Relaxed structures: Co2GaGe

Films of Co2GaGe with (110) faces were cut to different thicknesses. Each has the bulk's composition, and bare surfaces. Indices refer to the conventional cell of the ordered crystal (Fm-3m). The in-plane lattice was held at the bulk's, and all atoms relaxed.

The (110) surface of Co2GaGe (Fm-3m), 4.0 Å film, spin-polarized, relaxed in PBEsol:
8
Lattice="4.0409 0 0 0 5.7147 0 0 0 15.0204" pbc="T T F"
Ga 2.02 2.857 6.299
Ge 2.02 0 6.46
Co 0 1.391 6.608
Co 0 4.323 6.608
Co 2.02 1.466 8.412
Co 2.02 4.249 8.412
Ge 0 2.857 8.56
Ga 0 0 8.721

The (110) surface of Co2GaGe (Fm-3m), 6.1 Å film, spin-polarized, relaxed in PBEsol:
12
Lattice="4.0409 0 0 0 5.7147 0 0 0 17.0409" pbc="T T F"
Ga 2.02 2.857 6.261
Ge 2.02 0 6.43
Co 0 1.422 6.633
Co 0 4.293 6.633
Ga 0 0 8.52
Co 2.02 1.447 8.52
Ge 0 2.857 8.52
Co 2.02 4.268 8.52
Co 0 1.422 10.408
Co 0 4.293 10.408
Ge 2.02 0 10.611
Ga 2.02 2.857 10.78

The (110) surface of Co2GaGe (Fm-3m), 8.1 Å film, spin-polarized, relaxed in PBEsol:
16
Lattice="4.0409 0 0 0 5.7147 0 0 0 19.0613" pbc="T T F"
Ga 2.02 2.857 6.265
Ge 2.02 0 6.384
Co 0 1.399 6.643
Co 0 4.316 6.643
Ga 0 0 8.54
Ge 0 2.857 8.487
Co 2.02 1.422 8.577
Co 2.02 4.293 8.577
Co 0 1.435 10.485
Ga 2.02 2.857 10.521
Co 0 4.279 10.485
Ge 2.02 0 10.575
Co 2.02 1.459 12.419
Co 2.02 4.256 12.419
Ge 0 2.857 12.677
Ga 0 0 12.796
